Relaxed structures: WSe2

In WSe2, one W atom in 8 was replaced by Si, Rh or Ce. All runs used one cell of 24 atoms, in which the atoms and the lattice relaxed.

WSe2 (P63/mmc), relaxed in rVV10 (our DFT code):
{"group": "P6_3/mmc", "cell": {"a": 3.352, "c": 13.183}, "sites": [["Se", "4f", "1/3", "2/3", 0.6213], ["W", "2c", "1/3", "2/3", 0.25]]}

WSe2 (P63/mmc), relaxed in LDA (SIESTA):
{"group": "P6_3/mmc", "cell": {"a": 3.271, "c": 12.697}, "sites": [["Se", "4f", "1/3", "2/3", 0.6168], ["W", "2c", "1/3", "2/3", 0.25]]}

Si substituting for W in WSe2 (P63/mmc), 1 in 8, relaxed in rVV10 (our DFT code):
{"group": "P-6m2", "cell": {"a": 6.799, "c": 13.017}, "sites": [["Se", "2g", 0, 0, 0.371], ["Se", "2i", "2/3", "1/3", 0.131], ["Se", "6n", 0.0002, 0.5001, 0.371], ["Se", "6n", 0.1658, 0.3316, 0.1251], ["Si", "1a", 0, 0, 0], ["W", "1f", "2/3", "1/3", 0.5], ["W", "3j", 0.5031, 0.0061, 0], ["W", "3k", 0.1666, 0.3332, 0.5]]}

Si substituting for W in WSe2 (P63/mmc), 1 in 8, relaxed in BEEF-vdW (VASP):
{"group": "P-6m2", "cell": {"a": 6.748, "c": 13.856}, "sites": [["Se", "2g", 0, 0, 0.3794], ["Se", "2i", "2/3", "1/3", 0.1229], ["Se", "6n", 0.0001, 0.5001, 0.3794], ["Se", "6n", 0.1651, 0.3302, 0.1166], ["Si", "1a", 0, 0, 0], ["W", "1f", "2/3", "1/3", 0.5], ["W", "3j", 0.5036, 0.0072, 0], ["W", "3k", 0.1666, 0.3333, 0.5]]}

Si substituting for W in WSe2 (P63/mmc), 1 in 8, relaxed in r2SCAN+D3(BJ) (VASP):
{"group": "P-6m2", "cell": {"a": 6.682, "c": 12.92}, "sites": [["Se", "2g", 0, 0, 0.3723], ["Se", "2i", "2/3", "1/3", 0.1303], ["Se", "6n", 0.0002, 0.5001, 0.3723], ["Se", "6n", 0.1648, 0.3296, 0.1233], ["Si", "1a", 0, 0, 0], ["W", "1f", "2/3", "1/3", 0.5], ["W", "3j", 0.5041, 0.0083, 0], ["W", "3k", 0.1666, 0.3333, 0.5]]}

Si substituting for W in WSe2 (P63/mmc), 1 in 8, relaxed in HSE06+D3(BJ) (VASP):
{"group": "P-6m2", "cell": {"a": 6.554, "c": 12.374}, "sites": [["Se", "2g", 0, 0, 0.3668], ["Se", "2i", "2/3", "1/3", 0.1356], ["Se", "6n", 0.0004, 0.5002, 0.3666], ["Se", "6n", 0.1643, 0.3286, 0.1285], ["Si", "1a", 0, 0, 0], ["W", "1f", "2/3", "1/3", 0.5], ["W", "3j", 0.5039, 0.0077, 0], ["W", "3k", 0.1667, 0.3334, 0.5]]}

Rh substituting for W in WSe2 (P63/mmc), 1 in 8, relaxed in rVV10 (our DFT code):
{"group": "Amm2", "cell": {"a": 13.155, "b": 6.664, "c": 11.778}, "sites": [["Rh", "2b", 0.5, 0, 0.1989], ["Se", "4c", 0.1285, 0, 0.1701], ["Se", "4c", 0.129, 0, 0.6695], ["Se", "4c", 0.363, 0, 0.3466], ["Se", "4c", 0.3728, 0, 0.8262], ["Se", "8f", 0.1285, 0.2494, 0.92], ["Se", "8f", 0.3758, 0.2392, 0.0828], ["W", "2a", 0, 0, 0.3362], ["W", "2a", 0, 0, 0.8353], ["W", "2b", 0.5, 0, 0.6621], ["W", "4d", 0, 0.2497, 0.586], ["W", "4e", 0.5, 0.2449, 0.411]]}

Rh substituting for W in WSe2 (P63/mmc), 1 in 8, relaxed in BEEF-vdW (VASP):
{"group": "Amm2", "cell": {"a": 13.991, "b": 6.619, "c": 11.712}, "sites": [["Rh", "2b", 0.5, 0, 0.1991], ["Se", "4c", 0.1201, 0, 0.1699], ["Se", "4c", 0.1203, 0, 0.6697], ["Se", "4c", 0.3721, 0, 0.3472], ["Se", "4c", 0.3811, 0, 0.826], ["Se", "8f", 0.1201, 0.2498, 0.9199], ["Se", "8f", 0.3838, 0.2394, 0.0827], ["W", "2a", 0, 0, 0.3359], ["W", "2a", 0, 0, 0.8356], ["W", "2b", 0.5, 0, 0.6618], ["W", "4d", 0, 0.2498, 0.5859], ["W", "4e", 0.5, 0.2456, 0.4113]]}

Rh substituting for W in WSe2 (P63/mmc), 1 in 8, relaxed in r2SCAN+D3(BJ) (VASP):
{"group": "Amm2", "cell": {"a": 13.042, "b": 6.555, "c": 11.594}, "sites": [["Rh", "2b", 0.5, 0, 0.1989], ["Se", "4c", 0.1273, 0, 0.17], ["Se", "4c", 0.1277, 0, 0.6694], ["Se", "4c", 0.3654, 0, 0.3465], ["Se", "4c", 0.3739, 0, 0.8259], ["Se", "8f", 0.1273, 0.2495, 0.9199], ["Se", "8f", 0.3769, 0.2386, 0.0831], ["W", "2a", 0, 0, 0.3361], ["W", "2a", 0, 0, 0.8353], ["W", "2b", 0.5, 0, 0.6615], ["W", "4d", 0, 0.2498, 0.5859], ["W", "4e", 0.5, 0.2468, 0.4116]]}

Rh substituting for W in WSe2 (P63/mmc), 1 in 8, relaxed in HSE06+D3(BJ) (our DFT code):
{"group": "Amm2", "cell": {"a": 12.508, "b": 6.415, "c": 11.392}, "sites": [["Rh", "2b", 0.5, 0, 0.1995], ["Se", "4c", 0.1327, 0, 0.1705], ["Se", "4c", 0.1336, 0, 0.6692], ["Se", "4c", 0.3605, 0, 0.3461], ["Se", "4c", 0.3681, 0, 0.8252], ["Se", "8f", 0.1329, 0.249, 0.9202], ["Se", "8f", 0.3712, 0.2376, 0.0831], ["W", "2a", 0, 0, 0.3365], ["W", "2a", 0, 0, 0.8349], ["W", "2b", 0.5, 0, 0.6609], ["W", "4d", 0, 0.2498, 0.5859], ["W", "4e", 0.5, 0.2492, 0.4119]]}

Rh substituting for W in WSe2 (P63/mmc), 1 in 8, relaxed in LDA (SIESTA):
{"group": "Amm2", "cell": {"a": 12.695, "b": 6.497, "c": 11.473}, "sites": [["Rh", "2b", 0.5, 0, 0.1986], ["Se", "4c", 0.1327, 0, 0.1701], ["Se", "4c", 0.1337, 0, 0.6692], ["Se", "4c", 0.3582, 0, 0.3463], ["Se", "4c", 0.3683, 0, 0.8266], ["Se", "8f", 0.1328, 0.2491, 0.9201], ["Se", "8f", 0.372, 0.238, 0.0831], ["W", "2a", 0, 0, 0.3363], ["W", "2a", 0, 0, 0.8349], ["W", "2b", 0.5, 0, 0.6626], ["W", "4d", 0, 0.2495, 0.586], ["W", "4e", 0.5, 0.2444, 0.4106]]}

Ce substituting for W in WSe2 (P63/mmc), 1 in 8, spin-polarized, relaxed in rVV10 (our DFT code):
{"group": "P-6m2", "cell": {"a": 6.861, "c": 13.115}, "sites": [["Ce", "1a", 0, 0, 0], ["Se", "2g", 0, 0, 0.3729], ["Se", "2i", "2/3", "1/3", 0.1227], ["Se", "6n", 0.1779, 0.3557, 0.137], ["Se", "6n", 0.5001, 0.0002, 0.3728], ["W", "1f", "2/3", "1/3", 0.5], ["W", "3j", 0.0111, 0.5055, 0], ["W", "3k", 0.1667, 0.3335, 0.5]]}

Ce substituting for W in WSe2 (P63/mmc), 1 in 8, spin-polarized, relaxed in r2SCAN+D3(BJ) (VASP) (doubtful):
{"group": "P-6m2", "cell": {"a": 6.75, "c": 13.047}, "sites": [["Ce", "1a", 0, 0, 0], ["Se", "2g", 0, 0, 0.3745], ["Se", "2i", "2/3", "1/3", 0.1209], ["Se", "6n", 0.1782, 0.3563, 0.1356], ["Se", "6n", 0.5001, 0.0003, 0.3745], ["W", "1f", "2/3", "1/3", 0.5], ["W", "3j", 0.0124, 0.5062, 0], ["W", "3k", 0.1667, 0.3334, 0.5]]}
